Zr6FeTeS (P-6)

Zr6FeTeS was derived from Zr6FeTe2 (P-62m) by replacing 50% of the Te by S in an ordered pattern.

VASP relaxed the cell in r2SCAN, with PBE PAW potentials (S, Fe, Zr_sv, Te), a 450 eV cutoff, Gaussian smearing of 0.1 eV. A copy was also relaxed with PBEsol (VASP), the machine-learned potential MACE-MPA-0 and LAK (VASP).

Computing times, on virtual CPUs of a shared AMD EPYC server
Method | k-points | One run
r2SCAN (VASP) | 5×5×9 | not given
r2SCAN (GPAW) | 5×5×9 | 11 min on 8 CPUs
PBEsol (VASP) | 5×5×9 | not given
LAK (VASP) | 5×5×9 | not given
MACE-MPA-0 | n/a | under 1 s on 1 CPU
One run is the wall time to compute the 9-atom cell from scratch, at fixed geometry with those k-points, plus any analysis of its bands, orbitals and charges, which differs between methods.

The properties listed below are for a state with no moment on Fe. The formation energy's elemental references include the S8 molecule. The density of states is a broadened average over interpolated bands, and can be 20% or more from the value at the Fermi level itself.

{"space_group": "P-6 (No. 174)", "abc_angstrom": [7.623, 7.623, 3.527], "angles": [90, 90, 120], "sites": [["Fe", "1a", 0, 0, 0], ["Zr", "3k", 0.2477, 0.007, 0.5], ["Zr", "3j", 0.5998, 0.0266, 0], ["S", "1f", 0.6667, 0.3333, 0.5], ["Te", "1d", 0.3333, 0.6667, 0.5]]}

Formation energy (eV/atom): r2SCAN gives −0.654, PBEsol gives −0.722, MACE-MPA-0 gives −0.638, LAK gives −0.491
Volume per atom (Å³): r2SCAN gives 19.72, PBEsol gives 19.08, MACE-MPA-0 gives 19.87, LAK gives 20.52
Bulk modulus (GPa): MACE-MPA-0 gives 122
Density of states within 0.4 eV of E_F (states/eV per atom): r2SCAN gives 0.78, PBEsol gives 0.85, LAK gives 0.76

It has no band gap in r2SCAN, and the states at the Fermi level are mainly Zr d and Fe d.

At 0 K, MACE-MPA-0 finds no imaginary vibration in a supercell of 18 atoms. Its r2SCAN energy of mixing from Zr6FeTe2 and Zr6FeS2 in the P-62m structure is +4 meV/atom.